Relaxed structures: Mg4Ni3

Films of Mg4Ni3 with (001) faces were cut to different thicknesses. Each has the bulk's composition, and bare surfaces. The in-plane lattice was held at the bulk's, and all atoms relaxed.

Mg4Ni3 (C2/m), relaxed in r2SCAN (VASP):
{"group": "C2/m", "cell": {"a": 9.812, "b": 4.227, "c": 5.898, "beta": 114.84}, "sites": [["Mg", "4i", 0.0255, 0.5, 0.2724], ["Mg", "4i", 0.1999, 0, 0.8002], ["Ni", "2a", 0, 0, 0], ["Ni", "4i", 0.2162, 0, 0.3657]]}

The (001) surface of Mg4Ni3 (C2/m), 5.3 Å film, relaxed in r2SCAN (VASP):
7
Lattice="4.2269 0 0 -2.1134 4.9059 0 0 0 16.9157" pbc="T T F"
Mg 2.113 2.07 6.85
Ni 0 3.894 6.758
Mg 0 0.064 7.493
Ni 0 2.44 8.458
Mg 0 4.816 9.423
Mg 2.113 2.81 10.066
Ni 0 0.986 10.158

The (001) surface of Mg4Ni3 (C2/m), 5.3 Å film, relaxed in PBEsol (VASP):
7
Lattice="4.2085 0 0 -2.1043 4.922 0 0 0 16.9157" pbc="T T F"
Mg 2.104 2.111 6.839
Ni 0 3.919 6.766
Mg 0 0.092 7.489
Ni 0 2.448 8.458
Mg 0 4.804 9.427
Mg 2.104 2.785 10.076
Ni 0 0.977 10.15

The (001) surface of Mg4Ni3 (C2/m), 16.0 Å film, relaxed in r2SCAN (VASP):
21
Lattice="4.2269 0 0 -2.1134 4.9059 0 0 0 27.6157" pbc="T T F"
Mg 2.113 2.285 6.66
Ni 0 4.251 6.662
Mg 0 0.205 7.888
Ni 0 2.749 8.284
Mg 2.113 2.506 9.663
Mg 0 4.538 10.067
Ni 0 1.306 10.418
Ni 2.113 1.33 11.949
Mg 2.113 4.427 12.299
Mg 0 2.419 12.815
Ni 0 4.88 13.808
Mg 2.113 2.435 14.8
Mg 0 0.426 15.317
Ni 0 3.523 15.667
Ni 2.113 3.547 17.198
Mg 2.113 0.316 17.549
Mg 0 2.348 17.953
Ni 2.113 2.105 19.331
Mg 2.113 4.648 19.728
Ni 2.113 0.603 20.954
Mg 0 2.569 20.956

The (001) surface of Mg4Ni3 (C2/m), 16.0 Å film, relaxed in PBEsol (VASP):
21
Lattice="4.2085 0 0 -2.1043 4.922 0 0 0 27.6157" pbc="T T F"
Mg 2.104 2.298 6.694
Ni 0 4.27 6.716
Mg 0 0.225 7.877
Ni 0 2.742 8.325
Mg 2.104 2.583 9.716
Mg 0 4.631 10.005
Ni 0 1.321 10.42
Ni 2.104 1.333 11.95
Mg 2.104 4.474 12.297
Mg 0 2.453 12.807
Ni 0 4.896 13.808
Mg 2.104 2.416 14.809
Mg 0 0.396 15.319
Ni 0 3.536 15.665
Ni 2.104 3.549 17.196
Mg 2.104 0.239 17.611
Mg 0 2.287 17.9
Ni 2.104 2.128 19.291
Mg 2.104 4.644 19.739
Ni 2.104 0.6 20.899
Mg 0 2.572 20.921
